Relaxed structures: MnFe5CoNi5

The amount of Cr in MnFe5CoNi5 was varied, by putting it in place of one Fe atom (site 4 of 5) in cells of 24 and 12 atoms. In each cell the atoms and the lattice relaxed.

Cr substituting for Fe (site 4 of 5) in MnFe5CoNi5 (P4mm), 10% Cr, spin-polarized, relaxed in PBEsol (doubtful):
24
Lattice="0 3.4758 0 -3.4758 0 0 1.7379 -1.7379 21.2421" pbc="T T T"
Mn 0 0 0.045
Mn -1.738 1.738 0.039
Co -1.738 0 1.733
Co 0 1.738 1.733
Fe 0 0 3.488
Fe -1.738 1.738 3.479
Ni -1.738 0 5.29
Ni 0 1.738 5.29
Cr 0 0 7.055
Fe -1.738 1.738 7.06
Ni -1.738 0 8.831
Ni 0 1.738 8.831
Fe 0 0 10.646
Fe -1.738 1.738 10.629
Ni -1.738 0 12.4
Ni 0 1.738 12.4
Fe 0 0 14.178
Fe -1.738 1.738 14.179
Ni -1.738 0 15.957
Ni 0 1.738 15.957
Fe 0 0 17.725
Fe -1.738 1.738 17.716
Ni -1.738 0 19.501
Ni 0 1.738 19.501

Cr substituting for Fe (site 4 of 5) in MnFe5CoNi5 (P4mm), 20% Cr, spin-polarized, relaxed in PBEsol:
12
Lattice="1.7275 -1.7275 0 1.7275 1.7275 0 0 0 21.2891" pbc="T T T"
Mn 0 0 0.057
Co 1.728 0 1.693
Fe 0 0 3.472
Ni 1.728 0 5.271
Cr 0 0 7.064
Ni 1.728 0 8.856
Fe 0 0 10.659
Ni 1.728 0 12.433
Fe 0 0 14.219
Ni 1.728 0 16.006
Fe 0 0 17.78
Ni 1.728 0 19.581

Cr substituting for Fe (site 4 of 5) in MnFe5CoNi5 (P4mm), 20% Cr, spin-polarized, relaxed in r2SCAN (doubtful):
12
Lattice="1.7775 -1.7775 0 1.7775 1.7775 0 0 0 21.4949" pbc="T T T"
Co 1.778 0 1.83
Fe 0 0 3.669
Ni 1.778 0 5.455
Cr 0 0 7.22
Ni 1.778 0 8.984
Fe 0 0 10.779
Ni 1.778 0 12.546
Fe 0 0 14.311
Ni 1.778 0 16.081
Fe 0 0 17.844
Ni 1.778 0 19.594
Mn 0 0 21.405
